Monoclinic Cu2In2S3O from first principles

This crystal was derived from CuInO2 (R-3m) by replacing 75% of the O by S in an ordered pattern.

How was it computed?
r2SCAN: meta-GGA DFT, gave the structure
HSE06: hybrid DFT, relaxed for itself
PBEsol: plane-wave DFT, relaxed for itself

Computing times, on virtual CPUs of a shared AMD EPYC server
Method | k-points | One run
r2SCAN | 8×4×8 | 2.3 min on 1 CPU
PBEsol | 8×4×8 | 89 s on 1 CPU
HSE06 | 5×3×5 | 73 s on 2 CPUs
DD-r2SCANH | 4×3×4 | 70 s on 2 CPUs
One run is the wall time to compute the 8-atom cell from scratch, at fixed geometry with those k-points, plus any analysis of its bands, orbitals and charges, which differs between methods. One run of DD-r2SCANH leaves out the run for its permittivity. Semilocal runs correct the energies, forces and stresses of HSE06 for a coarse k-mesh, and a single run's time leaves them out.

The formation energy's elemental references include the S8 molecule. The HSE06 k-mesh is coarse, which can put its gap about 0.05 eV off.

Where are the atoms?
data_Cu2In2S3O
_symmetry_space_group_name_H-M 'Cm'
_symmetry_Int_Tables_number 8
_cell_length_a 13.504
_cell_length_b 3.751
_cell_length_c 6.412
_cell_angle_alpha 90
_cell_angle_beta 97.38
_cell_angle_gamma 90
loop_
_atom_site_label
_atom_site_fract_x
_atom_site_fract_y
_atom_site_fract_z
S1 0.1379 0 0.0498
S2 0.6654 0 0.5666
S3 0.3573 0 0.4341
O1 0.836 0 0.95
Cu1 0.9762 0 0.9946
Cu2 0.5111 0 0.5011
In1 0.7506 0 0.2311
In2 0.2656 0 0.7727

What does the calculation predict?
Property | r2SCAN | HSE06 | PBEsol
Band gap (eV) | 0.54 | 1.28 | 0.15
Formation energy (eV/atom) | −0.658 | −0.623 | −0.501
Volume per atom (Å³) | 20.13 | 20.27 | 19.89
Harmonic-mean electron mass (m_e) | 0.296 | n/a | n/a
Harmonic-mean hole mass (m_e) | 0.99 | n/a | n/a

In r2SCAN the gap is indirect; the valence edge is mainly S p and Cu d. The machine-learned potential MACE-MPA-0+D3(BJ) has no result, as it relaxes the crystal to another structure.

What is known of its stability?
At 0 K, r2SCAN finds no imaginary vibration at the zone centre, though PBEsol finds almost no stiffness against one strain. Its r2SCAN energy of mixing from CuInO2 and CuInS2 in the R-3m structure is +86 meV/atom.